Relaxed structures: FeNi2

The Fe and Ni atoms of FeNi2 were arranged in different patterns on the sites that they share. All patterns used one cell of 6 atoms, and the atoms and the lattice relaxed.

FeNi2 (Fmmm), spin-polarized, relaxed in PBE (Quantum ESPRESSO):
{"group": "Fmmm", "cell": {"a": 3.557, "b": 3.559, "c": 10.584}, "sites": [["Fe", "4a", 0, 0, 0], ["Ni", "8i", 0, 0, 0.3336]]}

FeNi2 (Fmmm), spin-polarized, relaxed in PBEsol (VASP):
{"group": "Fmmm", "cell": {"a": 3.497, "b": 3.504, "c": 10.417}, "sites": [["Fe", "4a", 0, 0, 0], ["Ni", "8i", 0, 0, 0.3337]]}

FeNi2 (Cmmm), spin-polarized, relaxed in PBEsol (VASP):
{"group": "Cmmm", "cell": {"a": 3.48, "b": 10.484, "c": 3.506}, "sites": [["Fe", "4i", 0, 0.3345, 0], ["Ni", "2a", 0, 0, 0], ["Ni", "2c", 0, 0.5, 0.5], ["Ni", "4j", 0, 0.1662, 0.5]]}
